Relaxed structures: LaGaO3

In LaGaO3, one La atom in 6 was replaced by Ti or Sr. All runs used one cell of 30 atoms, in which the atoms and the lattice relaxed.

Ti substituting for La in LaGaO3 (Imma), 1 in 6, spin-polarized, relaxed in PBEsol:
{"group": "Imm2", "cell": {"a": 7.736, "b": 16.521, "c": 5.402}, "sites": [["Ga", "4c", 0.2498, 0, 0.7465], ["Ga", "8e", 0.2471, 0.1647, 0.2517], ["La", "2b", 0, 0.5, 0.7277], ["La", "4d", 0, 0.1598, 0.7472], ["La", "4d", 0, 0.3244, 0.2612], ["O", "2a", 0, 0, 0.9132], ["O", "2b", 0, 0.5, 0.159], ["O", "4d", 0, 0.1774, 0.174], ["O", "4d", 0, 0.3434, 0.8265], ["O", "8e", 0.1785, 0.0736, 0.4709], ["O", "8e", 0.2061, 0.4104, 0.4734], ["O", "8e", 0.2116, 0.2411, 0.5306], ["Ti", "2a", 0, 0, 0.2831]]}
